Relaxed structures: MoReS3Te

The amount of Cl in MoReS3Te was varied, by putting it in place of one S atom (site 3 of 3) in cells of 24 and 12 atoms. In each cell the atoms and the lattice relaxed.

Cl substituting for S (site 3 of 3) in MoReS3Te (P3m1), 8.33% Cl, relaxed in PBE+D3(BJ) (VASP):
{"group": "P3m1", "cell": {"a": 6.411, "c": 12.626}, "sites": [["Cl", "1a", 0, 0, 0.1232], ["Mo", "1b", "1/3", "2/3", 0.2578], ["Mo", "3d", 0.3389, 0.1695, 0.2579], ["Re", "1a", 0, 0, 0.7258], ["Re", "3d", 0.0372, 0.5186, 0.7288], ["S", "1a", 0, 0, 0.3776], ["S", "1b", "1/3", "2/3", 0.5958], ["S", "3d", 0.3426, 0.1713, 0.6173], ["S", "3d", 0.5002, 0.0004, 0.1351], ["S", "3d", 0.5015, 0.003, 0.3806], ["Te", "1b", "1/3", "2/3", 0.9006], ["Te", "3d", 0.3412, 0.1706, 0.8867]]}

Cl substituting for S (site 3 of 3) in MoReS3Te (P3m1), 16.7% Cl, relaxed in PBE+D3(BJ) (VASP):
12
Lattice="1.5868 -2.7485 0 -3.1737 0 0 0 0 -25.7117" pbc="T T T"
Te -1.587 -0.916 -24.208
Re 0 -1.832 -22.091
S -1.587 -0.916 -20.619
S 0 -1.832 -17.699
Mo -1.587 -0.916 -16.14
S 0 -1.832 -14.58
Te -1.587 -0.916 -11.517
Re 0 -1.832 -9.403
S -1.587 -0.916 -7.925
S 0 -1.832 -4.975
Mo -1.587 -0.916 -3.464
Cl 0 -1.832 -1.65
